Relaxed structures: LaPTe

The outermost plane of Te on both faces of a (010) film of LaPTe was replaced by S or Se. The film has 24 atoms in its cell. They relaxed, at the in-plane lattice that an earlier step gave it.

A (010) film of LaPTe, about 8 Å thick (on the ordered crystal's own axes), relaxed in PBEsol:
24
Lattice="10.1221 0 0 0 7.7316 0 0 0 19.0375" pbc="T T F"
Te 1.368 0.715 6.088
Te 3.693 4.581 6.088
La 8.659 1.688 6.808
La 6.525 5.554 6.808
P 5.689 0.646 6.983
P 9.494 4.512 6.983
La 3.434 2.134 8.075
La 1.627 6 8.075
P 0.257 3.317 8.533
P 4.804 7.183 8.533
Te 6.579 3.106 8.756
Te 8.604 6.972 8.756
Te 1.518 0.76 10.281
Te 3.543 4.625 10.281
P 5.318 0.549 10.505
P 9.865 4.415 10.505
La 8.495 1.732 10.963
La 6.688 5.597 10.963
P 0.628 3.22 12.054
P 4.433 7.086 12.054
La 3.597 2.178 12.229
La 1.464 6.044 12.229
Te 6.429 3.151 12.949
Te 8.754 7.017 12.949

A (010) film of LaPTe, about 8 Å thick (on the ordered crystal's own axes), relaxed in r2SCAN:
24
Lattice="10.1221 0 0 0 7.7316 0 0 0 19.0375" pbc="T T F"
Te 1.393 0.682 5.884
Te 3.668 4.548 5.884
La 8.723 1.709 6.753
La 6.46 5.575 6.753
P 5.634 0.685 6.921
P 9.55 4.551 6.921
La 3.362 2.174 7.985
La 1.699 6.04 7.985
P 0.262 3.378 8.494
P 4.799 7.244 8.494
Te 6.583 3.114 8.723
Te 8.6 6.98 8.723
Te 1.522 0.751 10.314
Te 3.539 4.617 10.314
P 5.324 0.488 10.544
P 9.86 4.354 10.544
La 8.423 1.691 11.053
La 6.76 5.557 11.053
P 0.573 3.181 12.116
P 4.488 7.046 12.116
La 3.662 2.157 12.284
La 1.399 6.023 12.284
Te 6.454 3.183 13.154
Te 8.729 7.049 13.154

A (010) film of LaPTe, about 8 Å thick (on the ordered crystal's own axes), with S for the outermost Te, relaxed in PBEsol:
24
Lattice="10.1221 0 0 0 7.7316 0 0 0 19.8617" pbc="T T F"
S 1.297 0.788 6.771
S 3.764 4.653 6.771
P 5.759 0.806 7.43
La 8.898 1.663 7.437
P 9.424 4.672 7.43
La 6.286 5.528 7.437
La 3.25 2.283 8.184
La 1.811 6.149 8.184
P 0.391 3.584 8.901
P 4.67 7.45 8.901
Te 6.611 3.027 9.272
Te 8.572 6.893 9.272
Te 1.55 0.839 10.59
Te 3.511 4.704 10.59
P 5.452 0.281 10.96
P 9.731 4.147 10.96
La 8.311 1.583 11.678
La 6.872 5.449 11.678
La 3.837 2.203 12.424
P 0.698 3.06 12.432
La 1.225 6.069 12.424
P 4.363 6.926 12.432
S 6.358 3.078 13.09
S 8.825 6.944 13.09

A (010) film of LaPTe, about 8 Å thick (on the ordered crystal's own axes), with S for the outermost Te, relaxed in r2SCAN:
24
Lattice="10.1221 0 0 0 7.7316 0 0 0 19.8617" pbc="T T F"
S 1.301 0.788 6.64
S 3.76 4.654 6.64
P 5.715 0.81 7.359
La 8.905 1.675 7.377
P 9.468 4.676 7.359
La 6.278 5.541 7.377
La 3.222 2.303 8.121
La 1.839 6.169 8.121
P 0.386 3.62 8.876
P 4.675 7.486 8.876
Te 6.629 3.049 9.258
Te 8.555 6.915 9.258
Te 1.568 0.816 10.603
Te 3.494 4.682 10.603
P 5.447 0.246 10.986
P 9.736 4.112 10.986
La 8.283 1.563 11.741
La 6.9 5.429 11.741
La 3.844 2.191 12.485
P 0.654 3.055 12.503
La 1.217 6.056 12.485
P 4.407 6.921 12.503
S 6.362 3.077 13.222
S 8.821 6.943 13.222

A (010) film of LaPTe, about 8 Å thick (on the ordered crystal's own axes), with Se for the outermost Te, relaxed in PBEsol:
24
Lattice="10.1221 0 0 0 7.7316 0 0 0 19.8617" pbc="T T F"
Se 1.321 0.755 6.668
Se 3.74 4.621 6.668
La 8.807 1.67 7.343
La 6.376 5.536 7.343
P 5.745 0.76 7.435
P 9.438 4.626 7.435
La 3.316 2.226 8.301
La 1.745 6.092 8.301
P 0.344 3.475 8.915
P 4.717 7.341 8.915
Te 6.594 3.048 9.217
Te 8.589 6.913 9.217
Te 1.533 0.818 10.645
Te 3.528 4.684 10.645
P 5.405 0.391 10.946
P 9.778 4.256 10.946
La 8.377 1.64 11.561
La 6.806 5.506 11.561
P 0.684 3.106 12.427
P 4.377 6.972 12.427
La 3.746 2.196 12.518
La 1.315 6.061 12.518
Se 6.382 3.111 13.193
Se 8.801 6.977 13.193

A (010) film of LaPTe, about 8 Å thick (on the ordered crystal's own axes), with Se for the outermost Te, relaxed in r2SCAN:
24
Lattice="10.1221 0 0 0 7.7316 0 0 0 19.8617" pbc="T T F"
Se 1.315 0.768 6.483
Se 3.746 4.634 6.483
La 8.83 1.689 7.325
La 6.353 5.555 7.325
P 5.714 0.786 7.367
P 9.47 4.652 7.367
La 3.264 2.272 8.179
La 1.797 6.137 8.179
P 0.362 3.563 8.882
P 4.699 7.429 8.882
Te 6.615 3.071 9.241
Te 8.568 6.937 9.241
Te 1.554 0.795 10.62
Te 3.507 4.661 10.62
P 5.423 0.303 10.98
P 9.76 4.169 10.98
La 8.325 1.594 11.683
La 6.858 5.46 11.683
La 3.769 2.177 12.536
P 0.652 3.08 12.494
La 1.292 6.043 12.536
P 4.409 6.946 12.494
Se 6.376 3.098 13.378
Se 8.807 6.963 13.378
